Relaxed structures: Mn2Sb2O7

In Mn2Sb2O7, one O atom in 28 (4-fold site) was replaced by N, F or S. All runs used one cell of 44 atoms, in which the atoms and the lattice relaxed.

Mn2Sb2O7 (Fd-3m), spin-polarized, not the ground state, relaxed in r2SCAN:
{"group": "Fd-3m", "origin": 2, "cell": {"a": 10.152}, "sites": [["Mn", "16c", 0, 0, 0], ["O", "8a", 0.125, 0.125, 0.125], ["O", "48f", 0.0769, 0.375, 0.875], ["Sb", "16d", 0, 0, 0.5]]}

N substituting for O (4-fold site) in Mn2Sb2O7 (Fd-3m), 1 in 28, spin-polarized, not the ground state, relaxed in r2SCAN:
{"group": "P-4m2", "cell": {"a": 7.17, "c": 10.151}, "sites": [["Mn", "4j", 0, 0.2451, 0.8799], ["Mn", "4k", 0.2499, 0.5, 0.6262], ["N", "1a", 0, 0, 0], ["O", "1c", 0.5, 0.5, 0.5], ["O", "2e", 0, 0, 0.2999], ["O", "2f", 0.5, 0.5, 0.2025], ["O", "2g", 0, 0.5, 0.0472], ["O", "2g", 0, 0.5, 0.4529], ["O", "2g", 0, 0.5, 0.7552], ["O", "4h", 0.2981, 0.2981, 0], ["O", "4i", 0.2029, 0.2029, 0.5], ["O", "8l", 0.2017, 0.2975, 0.2498], ["Sb", "4j", 0, 0.2501, 0.3755], ["Sb", "4k", 0.2499, 0.5, 0.1254]]}

N substituting for O (4-fold site) in Mn2Sb2O7 (Fd-3m), 1 in 28, spin-polarized, not the ground state, relaxed in PBEsol:
{"group": "P-4m2", "cell": {"a": 7.171, "c": 10.145}, "sites": [["Mn", "4j", 0, 0.2432, 0.8805], ["Mn", "4k", 0.2501, 0.5, 0.6266], ["N", "1a", 0, 0, 0], ["O", "1c", 0.5, 0.5, 0.5], ["O", "2e", 0, 0, 0.2949], ["O", "2f", 0.5, 0.5, 0.2055], ["O", "2g", 0, 0.5, 0.0444], ["O", "2g", 0, 0.5, 0.4556], ["O", "2g", 0, 0.5, 0.7573], ["O", "4h", 0.2945, 0.2945, 0], ["O", "4i", 0.2054, 0.2054, 0.5], ["O", "8l", 0.2049, 0.2938, 0.2494], ["Sb", "4j", 0, 0.25, 0.3752], ["Sb", "4k", 0.2499, 0.5, 0.1253]]}

F substituting for O (4-fold site) in Mn2Sb2O7 (Fd-3m), 1 in 28, spin-polarized, not the ground state, relaxed in r2SCAN:
{"group": "P-4m2", "cell": {"a": 7.221, "c": 10.214}, "sites": [["F", "1a", 0, 0, 0], ["Mn", "4j", 0, 0.2672, 0.8602], ["Mn", "4k", 0.2528, 0.5, 0.6191], ["O", "1c", 0.5, 0.5, 0.5], ["O", "2e", 0, 0, 0.2926], ["O", "2f", 0.5, 0.5, 0.1994], ["O", "2g", 0, 0.5, 0.0434], ["O", "2g", 0, 0.5, 0.4497], ["O", "2g", 0, 0.5, 0.7407], ["O", "4h", 0.2944, 0.2944, 0], ["O", "4i", 0.2014, 0.2014, 0.5], ["O", "8l", 0.2026, 0.2964, 0.2487], ["Sb", "4j", 0, 0.2496, 0.3738], ["Sb", "4k", 0.2495, 0.5, 0.1235]]}

F substituting for O (4-fold site) in Mn2Sb2O7 (Fd-3m), 1 in 28, spin-polarized, not the ground state, relaxed in PBEsol:
{"group": "P-4m2", "cell": {"a": 7.217, "c": 10.211}, "sites": [["F", "1a", 0, 0, 0], ["Mn", "4j", 0, 0.2683, 0.8593], ["Mn", "4k", 0.2532, 0.5, 0.6186], ["O", "1c", 0.5, 0.5, 0.5], ["O", "2e", 0, 0, 0.2903], ["O", "2f", 0.5, 0.5, 0.202], ["O", "2g", 0, 0.5, 0.0407], ["O", "2g", 0, 0.5, 0.4522], ["O", "2g", 0, 0.5, 0.7403], ["O", "4h", 0.2922, 0.2922, 0], ["O", "4i", 0.204, 0.204, 0.5], ["O", "8l", 0.2053, 0.2939, 0.2487], ["Sb", "4j", 0, 0.2496, 0.3737], ["Sb", "4k", 0.2496, 0.5, 0.1233]]}

S substituting for O (4-fold site) in Mn2Sb2O7 (Fd-3m), 1 in 28, spin-polarized, not the ground state, relaxed in r2SCAN:
{"group": "P-4m2", "cell": {"a": 7.228, "c": 10.218}, "sites": [["Mn", "4j", 0, 0.2718, 0.8594], ["Mn", "4k", 0.2564, 0.5, 0.6207], ["O", "1c", 0.5, 0.5, 0.5], ["O", "2e", 0, 0, 0.3072], ["O", "2f", 0.5, 0.5, 0.2065], ["O", "2g", 0, 0.5, 0.0488], ["O", "2g", 0, 0.5, 0.4516], ["O", "2g", 0, 0.5, 0.7395], ["O", "4h", 0.3042, 0.3042, 0], ["O", "4i", 0.204, 0.204, 0.5], ["O", "8l", 0.2019, 0.2985, 0.2511], ["S", "1a", 0, 0, 0], ["Sb", "4j", 0, 0.2508, 0.376], ["Sb", "4k", 0.251, 0.5, 0.1254]]}

S substituting for O (4-fold site) in Mn2Sb2O7 (Fd-3m), 1 in 28, spin-polarized, not the ground state, relaxed in PBEsol:
{"group": "P-4m2", "cell": {"a": 7.229, "c": 10.219}, "sites": [["Mn", "4j", 0, 0.272, 0.8596], ["Mn", "4k", 0.2575, 0.5, 0.6208], ["O", "1c", 0.5, 0.5, 0.5], ["O", "2e", 0, 0, 0.3041], ["O", "2f", 0.5, 0.5, 0.2094], ["O", "2g", 0, 0.5, 0.0456], ["O", "2g", 0, 0.5, 0.4545], ["O", "2g", 0, 0.5, 0.7424], ["O", "4h", 0.3013, 0.3013, 0], ["O", "4i", 0.2069, 0.2069, 0.5], ["O", "8l", 0.2045, 0.2949, 0.2506], ["S", "1a", 0, 0, 0], ["Sb", "4j", 0, 0.2508, 0.3761], ["Sb", "4k", 0.251, 0.5, 0.1254]]}
